Computed properties of Ta8Ag (I4/mmm)

The starting structure is a calculated one from the Alexandria database (agm005504565).

How was it computed?
The geometry is from r2SCAN (our DFT code, 500 eV cutoff) under symmetry constraints. Single-point runs followed with the hybrid HSE06 (our DFT code). Values from PBEsol (our DFT code) and the machine-learned potential PET-OMAD-S follow a separate relaxation.

Computing times, on virtual CPUs of a shared AMD EPYC server
Method | k-points | One run
r2SCAN (our DFT code) | 9×9×9 | 71 s on 1 CPU
r2SCAN (VASP) | 9×9×9 | not given
PBEsol (our DFT code) | 9×9×9 | 59 s on 1 CPU
MS-PBEl (VASP) | 9×9×9 | not given
r2SCAN+SOC (our DFT code) | 9×9×9 | 1.7 min on 2 CPUs
HSE06 (our DFT code) | 9×9×9 | 63 s on 16 CPUs
PET-OMAD-S | n/a | under 1 s on 1 CPU
One run is the wall time to compute the 9-atom cell from scratch, at fixed geometry with those k-points, plus any analysis of its bands, orbitals and charges, which differs between methods.

HSE06 tends to make a metal's bands too wide and its moments too large, so a GGA is often nearer to measurement. The density of states is a broadened average over interpolated bands, and can be 20% or more from the value at the Fermi level itself.

Where are the atoms?
The crystal is tetragonal, I4/mmm (No. 139), with a = 9.697 Å, c = 3.437 Å. Its sites are Ag 2a (0, 0, 0); Ta 8h (0.331, 0.331, 0), 8i (0, 0.332, 0).

What does the calculation predict?
Property | r2SCAN | HSE06 | PBEsol | PET-OMAD-S
Formation energy (eV/atom) | 0.087 | n/a | 0.073 | 0.096
Volume per atom (Å³) | 17.95 | n/a | 17.58 | 17.58
Bulk modulus (GPa) | n/a | n/a | 201 | 182
Density of states at E_F (states/eV per atom) | 0.81 | 0.64 | 0.88 | n/a
Shear modulus (GPa) | n/a | n/a | 65 | 41
Debye temperature from elasticity (K) | n/a | n/a | 257 | 206
Highest phonon at Γ (cm⁻¹) | n/a | n/a | 179 | 162

It has no band gap in r2SCAN, and the states at the Fermi level are mainly Ta d. It has none in HSE06 either.

What is known of its stability?
At 0 K, PBEsol finds no imaginary vibration at the zone centre. In r2SCAN it is unstable against its elements.